Relaxed structures: Ga6AlP7

The amount of In in Ga6AlP7 was varied, by putting it in place of one Ga atom (site 1 of 3) in cells of 28 and 14 atoms. In each cell the atoms and the lattice relaxed.

Ga6AlP7 (I-4m2), relaxed in r2SCAN (VASP):
{"group": "I-4m2", "cell": {"a": 3.858, "c": 38.126}, "sites": [["Al", "2b", 0, 0, 0.5], ["Ga", "4e", 0, 0, 0.0716], ["Ga", "4e", 0, 0, 0.2143], ["Ga", "4e", 0, 0, 0.3571], ["P", "2d", 0, 0.5, 0.75], ["P", "4f", 0, 0.5, 0.0357], ["P", "4f", 0, 0.5, 0.1786], ["P", "4f", 0, 0.5, 0.6072]]}

Ga6AlP7 (I-4m2), relaxed in PBEsol (VASP):
{"group": "I-4m2", "cell": {"a": 3.85, "c": 38.03}, "sites": [["Al", "2b", 0, 0, 0.5], ["Ga", "4e", 0, 0, 0.0717], ["Ga", "4e", 0, 0, 0.2143], ["Ga", "4e", 0, 0, 0.3569], ["P", "2d", 0, 0.5, 0.75], ["P", "4f", 0, 0.5, 0.0359], ["P", "4f", 0, 0.5, 0.1787], ["P", "4f", 0, 0.5, 0.6074]]}

In substituting for Ga (site 1 of 3) in Ga6AlP7 (I-4m2), 8.33% In, relaxed in r2SCAN (VASP):
28
Lattice="3.8786 3.8784 0 3.8799 -3.8797 0 -1.9393 -1.9392 -19.1873" pbc="T T T"
P 0 -1.957 -17.877
P 3.879 -1.922 -17.877
Ga 1.94 -1.94 -16.514
Ga 1.939 1.939 -16.514
P 2.032 -3.879 -15.166
P 1.848 0 -15.166
Ga 0 0 -13.703
In 3.879 -0.001 -13.701
P 3.88 -2.034 -12.236
P 0 -1.846 -12.236
Ga 1.94 -1.94 -10.89
Ga 1.939 1.939 -10.889
P 1.96 0 -9.533
P 5.799 -0.001 -9.533
Ga 0 0 -8.196
Ga 3.879 -0.001 -8.161
P 3.88 -1.948 -6.824
P 3.878 1.946 -6.824
Ga 1.94 -1.94 -5.472
Ga 1.939 1.939 -5.469
P 1.942 -0.002 -4.117
P 5.817 0.001 -4.117
Ga 0 0 -2.764
Ga 3.879 -0.001 -2.76
P 3.886 -1.941 -1.401
P 3.872 1.94 -1.401
Al 1.94 -1.94 -0.06
Al 1.939 1.939 -0.03

In substituting for Ga (site 1 of 3) in Ga6AlP7 (I-4m2), 8.33% In, relaxed in PBEsol (VASP):
28
Lattice="3.8709 3.8708 0 3.871 -3.8709 0 -1.9354 -1.9354 -19.1462" pbc="T T T"
P 0 -1.954 -17.83
P 3.871 -1.916 -17.83
Ga 1.935 -1.935 -16.472
Ga 1.935 1.935 -16.473
P 2.028 -3.871 -15.129
P 1.843 0 -15.129
Ga 0 0 -13.669
In 3.871 0 -13.669
P 3.871 -2.029 -12.208
P 0 -1.842 -12.208
Ga 1.936 -1.935 -10.866
Ga 1.935 1.935 -10.866
P 1.955 0 -9.514
P 5.786 0 -9.514
Ga 0 0 -8.181
Ga 3.871 0 -8.145
P 3.872 -1.943 -6.813
P 3.87 1.943 -6.813
Ga 1.935 -1.935 -5.464
Ga 1.935 1.935 -5.46
P 1.938 -0.002 -4.112
P 5.804 0.002 -4.112
Ga 0 0 -2.763
Ga 3.871 0 -2.759
P 3.879 -1.937 -1.405
P 3.863 1.936 -1.405
Al 1.936 -1.935 -0.062
Al 1.935 1.935 -0.027

In substituting for Ga (site 1 of 3) in Ga6AlP7 (I-4m2), 16.7% In, relaxed in r2SCAN (VASP):
14
Lattice="0 -3.8981 0 -3.8982 0 0 1.9491 -1.9491 -19.3486" pbc="T T T"
P 0 -1.949 -18.098
Ga -1.949 -1.949 -16.74
P -1.949 -3.898 -15.404
In 0 -3.898 -13.817
P 0 -1.949 -12.229
Ga -1.949 -1.949 -10.894
P -1.949 -3.898 -9.544
Ga 0 -3.898 -8.196
P 0 -1.949 -6.847
Ga -1.949 -1.949 -5.499
P -1.949 -3.898 -4.151
Ga 0 -3.898 -2.802
P 0 -1.949 -1.447
Al -1.949 -1.949 -0.098

In substituting for Ga (site 1 of 3) in Ga6AlP7 (I-4m2), 16.7% In, relaxed in PBEsol (VASP):
14
Lattice="0 -3.8897 0 -3.8899 0 0 1.945 -1.9449 -19.2895" pbc="T T T"
P 0 -1.945 -18.034
Ga -1.945 -1.945 -16.682
P -1.945 -3.89 -15.351
In 0 -3.89 -13.772
P 0 -1.945 -12.192
Ga -1.945 -1.945 -10.862
P -1.945 -3.89 -9.516
Ga 0 -3.89 -8.173
P 0 -1.945 -6.829
Ga -1.945 -1.945 -5.485
P -1.945 -3.89 -4.142
Ga 0 -3.89 -2.798
P 0 -1.945 -1.449
Al -1.945 -1.945 -0.097
